Tetragonal VRh4Pt4 from first principles

The starting structure is a calculated one, made by putting other elements into a structure from the Materials Project or the Crystallography Open Database and relaxing it with the learned potential PET-OMat.

Our DFT code relaxed the cell in r2SCAN, with our DFT code's soft PAW datasets, plane waves to 500 eV, Gaussian smearing of 0.1 eV. That geometry also served for the hybrid HSE06 (our DFT code). A copy was also relaxed with PBEsol (our DFT code).

Computing times, on virtual CPUs of a shared Intel Xeon server
Method | k-points | One run
r2SCAN (our DFT code) | 9×9×9 | 2.2 min on 2 CPUs
r2SCAN (VASP) | 9×9×9 | not given
PBEsol (our DFT code) | 9×9×9 | 1.8 min on 1 CPU
r2SCAN+SOC (our DFT code) | 9×9×9 | 5.7 min on 2 CPUs
HSE06 (our DFT code) | 9×9×9 | 1.8 min on 16 CPUs
PBEsol+DMFT (w2dynamics) | 10×10×10 | not given
One run is the wall time to compute the 9-atom cell from scratch, at fixed geometry with those k-points, plus any analysis of its bands, orbitals and charges, which differs between methods. DMFT's k-points and times are for primitive cells, which can have fewer atoms, and one run covers its bands and all the iterations of its loop.

HSE06 tends to make a metal's bands too wide and its moments too large, so a GGA is often nearer to measurement. The density of states is a broadened average over interpolated bands, and can be 20% or more from the value at the Fermi level itself.

The crystal is tetragonal (I4/mmm). Its primitive cell in extended XYZ format, in Å:
9
Lattice="-4.0978 4.0978 1.9105 4.0978 -4.0978 1.9105 4.0978 4.0978 -1.9105" pbc="T T T"
V 0 0 0
Rh 2.795 2.795 0
Rh 1.303 1.303 1.91
Rh 1.303 -1.303 1.91
Rh -1.303 1.303 1.91
Pt 2.663 0 0
Pt 5.532 0 0
Pt 0 2.663 0
Pt 0 5.532 0

Formation energy (eV/atom): r2SCAN gives −0.307, PBEsol gives −0.286
Volume per atom (Å³): r2SCAN gives 14.26, PBEsol gives 14.02
Bulk modulus (GPa): PBEsol gives 288
Density of states at E_F (states/eV per atom): r2SCAN gives 0.80, HSE06 gives 0.56, PBEsol gives 0.86
Shear modulus (GPa): PBEsol gives 146
Debye temperature from elasticity (K): PBEsol gives 411

It has no band gap in r2SCAN, and the states at the Fermi level are mainly Rh d and Pt d. It has none in HSE06 either. Dynamical mean-field theory (PBEsol+DMFT in w2dynamics; U = 4.5 eV and J = 0.67 eV on Rh d; U = 4.9 eV and J = 0.64 eV on V d) describes the paramagnet at 600 K. Such results depend on U and J. The paramagnet is a Fermi liquid. It has a mass enhancement of 1.1 and no large unscreened d moment.

At 0 K, PBEsol finds no imaginary vibration at the zone centre.